Relaxed structures: Pd2Ni2AuIn5

The amount of Mg in Pd2Ni2AuIn5 was varied, by putting it in place of one In atom (next to 1 Au, 5 In, 3 Ni and 2 Pd) in cells of 20 and 10 atoms. In each cell the atoms and the lattice relaxed.

Pd2Ni2AuIn5 (Pm), relaxed in LAK (VASP):
{"group": "Pm", "cell": {"a": 5.547, "b": 4.547, "c": 7.909, "beta": 90.0}, "sites": [["Au", "1b", 0.9508, 0.5, 0.5012], ["In", "1a", 0.3489, 0, 0.3373], ["In", "1a", 0.6672, 0, 0.6564], ["In", "1a", 0.9741, 0, 0.9984], ["In", "1b", 0.3637, 0.5, 0.8326], ["In", "1b", 0.6583, 0.5, 0.176], ["Ni", "1a", 0.8544, 0, 0.3269], ["Ni", "1b", 0.8576, 0.5, 0.8346], ["Pd", "1a", 0.1668, 0, 0.6722], ["Pd", "1b", 0.1582, 0.5, 0.1644]]}

Mg substituting for In (next to 1 Au, 5 In, 3 Ni and 2 Pd) in Pd2Ni2AuIn5 (Pm), 10% Mg, relaxed in PBEsol (VASP):
20
Lattice="-5.387 4.3593 0.0197 5.387 4.3593 -0.0197 0.0283 4.3593 -7.7079" pbc="T T T"
In -0.168 8.7 -7.705
In 5.219 8.737 -7.724
In -3.343 6.539 -6.475
Ni -0.691 6.539 -6.379
In 2.007 6.539 -6.424
Ni -0.703 10.898 -6.403
Pd 0.925 4.322 -5.202
Pd 0.925 8.756 -5.202
In -1.761 4.369 -5.016
In -1.761 8.709 -5.016
Au -0.094 6.539 -3.855
Au 5.169 6.539 -3.831
In 1.85 4.379 -2.612
In 1.85 8.699 -2.612
Ni -0.807 4.399 -2.535
Ni -0.807 8.679 -2.535
In -1.884 6.539 -1.364
Mg 3.535 6.539 -1.434
Pd 0.795 2.18 -1.253
Pd 0.828 6.539 -1.246

Mg substituting for In (next to 1 Au, 5 In, 3 Ni and 2 Pd) in Pd2Ni2AuIn5 (Pm), 20% Mg, relaxed in PBEsol (VASP):
10
Lattice="0 -4.372 0 -5.3392 0 0.0094 0.0134 0 -7.7044" pbc="T T T"
In -3.332 -2.186 -6.463
Ni -0.685 -2.186 -6.37
Pd -4.435 0 -5.199
In -1.758 0 -5.004
Au -0.134 -2.186 -3.816
In -3.505 0 -2.569
Ni -0.795 0 -2.548
Mg -1.85 -2.186 -1.43
Pd -4.551 -2.186 -1.224
In -0.251 0 -0.008

Mg substituting for In (next to 1 Au, 5 In, 3 Ni and 2 Pd) in Pd2Ni2AuIn5 (Pm), 20% Mg, relaxed in LAK (VASP):
10
Lattice="0 -4.5178 0 -5.4932 0 0.0032 0.0045 0 -7.8957" pbc="T T T"
In -3.446 -2.259 -6.637
Ni -0.729 -2.259 -6.562
Pd -4.583 0 -5.31
In -1.84 0 -5.157
Au -0.244 -2.259 -3.908
In -3.563 0 -2.591
Ni -0.793 0 -2.622
Mg -1.853 -2.259 -1.442
Pd -4.635 -2.259 -1.27
In -0.265 0 -0.018
